Relaxed structures: Ba2Au2Zn

Biaxial strain was applied to Ba2Au2Zn in the (001) plane. Positive strain is tensile. Indices refer to the conventional cell of the ordered crystal (C2/m). The atoms and the rest of the lattice relaxed, so that the only stress is the imposed one.

Ba2Au2Zn (C2/m), relaxed in r2SCAN:
{"group": "C2/m", "cell": {"a": 12.153, "b": 4.571, "c": 12.238, "beta": 116.35}, "sites": [["Au", "4i", 0.048, 0, 0.9091], ["Au", "4i", 0.1339, 0.5, 0.6311], ["Ba", "4i", 0.0889, 0, 0.3988], ["Ba", "4i", 0.1923, 0.5, 0.1421], ["Zn", "4i", 0.0789, 0.5, 0.8218]]}

Ba2Au2Zn (C2/m), relaxed in PBEsol:
{"group": "C2/m", "cell": {"a": 11.838, "b": 4.577, "c": 11.964, "beta": 117.85}, "sites": [["Au", "4i", 0.0594, 0, 0.9176], ["Au", "4i", 0.1233, 0.5, 0.6219], ["Ba", "4i", 0.0884, 0, 0.3941], ["Ba", "4i", 0.1882, 0.5, 0.1491], ["Zn", "4i", 0.0954, 0.5, 0.8326]]}

Ba2Au2Zn (C2/m), relaxed in HSE06:
{"group": "C2/m", "cell": {"a": 12.233, "b": 4.674, "c": 12.256, "beta": 117.12}, "sites": [["Au", "4i", 0.0518, 0, 0.9124], ["Au", "4i", 0.1244, 0.5, 0.6245], ["Ba", "4i", 0.0888, 0, 0.3954], ["Ba", "4i", 0.1919, 0.5, 0.1447], ["Zn", "4i", 0.0842, 0.5, 0.8269]]}

Ba2Au2Zn (C2/m), relaxed in HSE03:
{"group": "C2/m", "cell": {"a": 12.232, "b": 4.671, "c": 12.263, "beta": 117.03}, "sites": [["Au", "4i", 0.0511, 0, 0.912], ["Au", "4i", 0.125, 0.5, 0.6247], ["Ba", "4i", 0.089, 0, 0.3958], ["Ba", "4i", 0.192, 0.5, 0.1444], ["Zn", "4i", 0.0834, 0.5, 0.8262]]}

Ba2Au2Zn (C2/m), -1.6% biaxial strain in the (001) plane, relaxed in r2SCAN:
{"group": "C2/m", "cell": {"a": 11.959, "b": 4.498, "c": 12.429, "beta": 115.54}, "sites": [["Au", "4i", 0.0477, 0, 0.9096], ["Au", "4i", 0.136, 0.5, 0.6322], ["Ba", "4i", 0.0882, 0, 0.399], ["Ba", "4i", 0.1915, 0.5, 0.1411], ["Zn", "4i", 0.0784, 0.5, 0.82]]}

Ba2Au2Zn (C2/m), -1.6% biaxial strain in the (001) plane, relaxed in PBEsol:
{"group": "C2/m", "cell": {"a": 11.649, "b": 4.504, "c": 12.116, "beta": 117.2}, "sites": [["Au", "4i", 0.0595, 0, 0.918], ["Au", "4i", 0.1247, 0.5, 0.6224], ["Ba", "4i", 0.0884, 0, 0.3941], ["Ba", "4i", 0.1868, 0.5, 0.1482], ["Zn", "4i", 0.0954, 0.5, 0.8309]]}

Ba2Au2Zn (C2/m), -1.6% biaxial strain in the (001) plane, relaxed in HSE06:
{"group": "C2/m", "cell": {"a": 12.048, "b": 4.599, "c": 12.432, "beta": 116.38}, "sites": [["Au", "4i", 0.0506, 0, 0.9122], ["Au", "4i", 0.1274, 0.5, 0.6264], ["Ba", "4i", 0.0885, 0, 0.3962], ["Ba", "4i", 0.1911, 0.5, 0.1434], ["Zn", "4i", 0.083, 0.5, 0.8246]]}

Ba2Au2Zn (C2/m), -1.6% biaxial strain in the (001) plane, relaxed in HSE03:
{"group": "C2/m", "cell": {"a": 12.044, "b": 4.597, "c": 12.435, "beta": 116.29}, "sites": [["Au", "4i", 0.0501, 0, 0.9119], ["Au", "4i", 0.128, 0.5, 0.6266], ["Ba", "4i", 0.0886, 0, 0.3964], ["Ba", "4i", 0.1911, 0.5, 0.1431], ["Zn", "4i", 0.0826, 0.5, 0.8241]]}

Ba2Au2Zn (C2/m), -0.8% biaxial strain in the (001) plane, relaxed in r2SCAN:
{"group": "C2/m", "cell": {"a": 12.056, "b": 4.534, "c": 12.333, "beta": 115.98}, "sites": [["Au", "4i", 0.0478, 0, 0.9093], ["Au", "4i", 0.1349, 0.5, 0.6316], ["Ba", "4i", 0.0885, 0, 0.3989], ["Ba", "4i", 0.1918, 0.5, 0.1417], ["Zn", "4i", 0.0788, 0.5, 0.8211]]}

Ba2Au2Zn (C2/m), -0.8% biaxial strain in the (001) plane, relaxed in PBEsol:
{"group": "C2/m", "cell": {"a": 11.744, "b": 4.541, "c": 12.038, "beta": 117.57}, "sites": [["Au", "4i", 0.0596, 0, 0.9179], ["Au", "4i", 0.124, 0.5, 0.6221], ["Ba", "4i", 0.0883, 0, 0.394], ["Ba", "4i", 0.1874, 0.5, 0.1487], ["Zn", "4i", 0.0958, 0.5, 0.8321]]}

Ba2Au2Zn (C2/m), -0.8% biaxial strain in the (001) plane, relaxed in HSE06:
{"group": "C2/m", "cell": {"a": 12.146, "b": 4.637, "c": 12.332, "beta": 116.78}, "sites": [["Au", "4i", 0.0511, 0, 0.9123], ["Au", "4i", 0.1258, 0.5, 0.6254], ["Ba", "4i", 0.0888, 0, 0.3957], ["Ba", "4i", 0.1916, 0.5, 0.1441], ["Zn", "4i", 0.0836, 0.5, 0.8259]]}

Ba2Au2Zn (C2/m), -0.8% biaxial strain in the (001) plane, relaxed in HSE03:
{"group": "C2/m", "cell": {"a": 12.142, "b": 4.634, "c": 12.34, "beta": 116.69}, "sites": [["Au", "4i", 0.0505, 0, 0.9119], ["Au", "4i", 0.1264, 0.5, 0.6256], ["Ba", "4i", 0.0889, 0, 0.3961], ["Ba", "4i", 0.1916, 0.5, 0.1438], ["Zn", "4i", 0.0831, 0.5, 0.8252]]}

Ba2Au2Zn (C2/m), +0.8% biaxial strain in the (001) plane, relaxed in r2SCAN:
{"group": "C2/m", "cell": {"a": 12.251, "b": 4.607, "c": 12.153, "beta": 116.7}, "sites": [["Au", "4i", 0.0481, 0, 0.909], ["Au", "4i", 0.1325, 0.5, 0.6303], ["Ba", "4i", 0.0894, 0, 0.3989], ["Ba", "4i", 0.1929, 0.5, 0.1427], ["Zn", "4i", 0.0786, 0.5, 0.8223]]}

Ba2Au2Zn (C2/m), +0.8% biaxial strain in the (001) plane, relaxed in PBEsol:
{"group": "C2/m", "cell": {"a": 11.933, "b": 4.614, "c": 11.892, "beta": 118.15}, "sites": [["Au", "4i", 0.0597, 0, 0.9177], ["Au", "4i", 0.1228, 0.5, 0.6217], ["Ba", "4i", 0.0883, 0, 0.394], ["Ba", "4i", 0.1888, 0.5, 0.1497], ["Zn", "4i", 0.0955, 0.5, 0.8333]]}

Ba2Au2Zn (C2/m), +0.8% biaxial strain in the (001) plane, relaxed in HSE06:
{"group": "C2/m", "cell": {"a": 12.342, "b": 4.712, "c": 12.195, "beta": 117.53}, "sites": [["Au", "4i", 0.0522, 0, 0.9126], ["Au", "4i", 0.123, 0.5, 0.624], ["Ba", "4i", 0.0887, 0, 0.3953], ["Ba", "4i", 0.1924, 0.5, 0.1452], ["Zn", "4i", 0.084, 0.5, 0.8275]]}

Ba2Au2Zn (C2/m), +0.8% biaxial strain in the (001) plane, relaxed in HSE03:
{"group": "C2/m", "cell": {"a": 12.339, "b": 4.709, "c": 12.199, "beta": 117.42}, "sites": [["Au", "4i", 0.0515, 0, 0.9121], ["Au", "4i", 0.1235, 0.5, 0.6242], ["Ba", "4i", 0.0891, 0, 0.3958], ["Ba", "4i", 0.1926, 0.5, 0.145], ["Zn", "4i", 0.0832, 0.5, 0.8267]]}

Ba2Au2Zn (C2/m), +1.6% biaxial strain in the (001) plane, relaxed in r2SCAN:
{"group": "C2/m", "cell": {"a": 12.348, "b": 4.644, "c": 12.079, "beta": 117.04}, "sites": [["Au", "4i", 0.0485, 0, 0.909], ["Au", "4i", 0.1309, 0.5, 0.6295], ["Ba", "4i", 0.0898, 0, 0.399], ["Ba", "4i", 0.1935, 0.5, 0.1432], ["Zn", "4i", 0.0782, 0.5, 0.8227]]}

Ba2Au2Zn (C2/m), +1.6% biaxial strain in the (001) plane, relaxed in PBEsol:
{"group": "C2/m", "cell": {"a": 12.028, "b": 4.651, "c": 11.831, "beta": 118.43}, "sites": [["Au", "4i", 0.06, 0, 0.9178], ["Au", "4i", 0.1222, 0.5, 0.6215], ["Ba", "4i", 0.0882, 0, 0.394], ["Ba", "4i", 0.1895, 0.5, 0.1502], ["Zn", "4i", 0.0951, 0.5, 0.8336]]}

Ba2Au2Zn (C2/m), +1.6% biaxial strain in the (001) plane, relaxed in HSE06:
{"group": "C2/m", "cell": {"a": 12.44, "b": 4.749, "c": 12.149, "beta": 117.89}, "sites": [["Au", "4i", 0.0525, 0, 0.9128], ["Au", "4i", 0.1216, 0.5, 0.6236], ["Ba", "4i", 0.0887, 0, 0.3953], ["Ba", "4i", 0.193, 0.5, 0.1456], ["Zn", "4i", 0.0835, 0.5, 0.8278]]}

Ba2Au2Zn (C2/m), +1.6% biaxial strain in the (001) plane, relaxed in HSE03:
{"group": "C2/m", "cell": {"a": 12.436, "b": 4.746, "c": 12.15, "beta": 117.76}, "sites": [["Au", "4i", 0.0518, 0, 0.9122], ["Au", "4i", 0.1224, 0.5, 0.6238], ["Ba", "4i", 0.0892, 0, 0.396], ["Ba", "4i", 0.1932, 0.5, 0.1453], ["Zn", "4i", 0.0827, 0.5, 0.8269]]}

Ba2Au2Zn (C2/m), +1.6% biaxial strain in the (001) plane, other dimensions held, relaxed in r2SCAN:
{"group": "C2/m", "cell": {"a": 12.348, "b": 4.644, "c": 12.279, "beta": 116.76}, "sites": [["Au", "4i", 0.047, 0, 0.908], ["Au", "4i", 0.1324, 0.5, 0.6323], ["Ba", "4i", 0.0883, 0, 0.3983], ["Ba", "4i", 0.1933, 0.5, 0.1413], ["Zn", "4i", 0.0768, 0.5, 0.822]]}

Ba2Au2Zn (C2/m), +1.6% biaxial strain in the (001) plane, other dimensions held, relaxed in PBEsol:
{"group": "C2/m", "cell": {"a": 12.028, "b": 4.651, "c": 12.006, "beta": 118.23}, "sites": [["Au", "4i", 0.0547, 0, 0.9144], ["Au", "4i", 0.1205, 0.5, 0.6226], ["Ba", "4i", 0.0893, 0, 0.3952], ["Ba", "4i", 0.1916, 0.5, 0.147], ["Zn", "4i", 0.0878, 0.5, 0.8294]]}

Ba2Au2Zn (C2/m), +1.6% biaxial strain in the (001) plane, other dimensions held, relaxed in HSE06:
{"group": "C2/m", "cell": {"a": 12.44, "b": 4.749, "c": 12.297, "beta": 117.58}, "sites": [["Au", "4i", 0.0503, 0, 0.9113], ["Au", "4i", 0.1215, 0.5, 0.6248], ["Ba", "4i", 0.0884, 0, 0.3952], ["Ba", "4i", 0.1934, 0.5, 0.1438], ["Zn", "4i", 0.0809, 0.5, 0.8264]]}

Ba2Au2Zn (C2/m), +1.6% biaxial strain in the (001) plane, other dimensions held, relaxed in HSE03:
{"group": "C2/m", "cell": {"a": 12.436, "b": 4.746, "c": 12.304, "beta": 117.46}, "sites": [["Au", "4i", 0.0496, 0, 0.9109], ["Au", "4i", 0.1218, 0.5, 0.6248], ["Ba", "4i", 0.0888, 0, 0.3957], ["Ba", "4i", 0.1936, 0.5, 0.1436], ["Zn", "4i", 0.0801, 0.5, 0.8256]]}
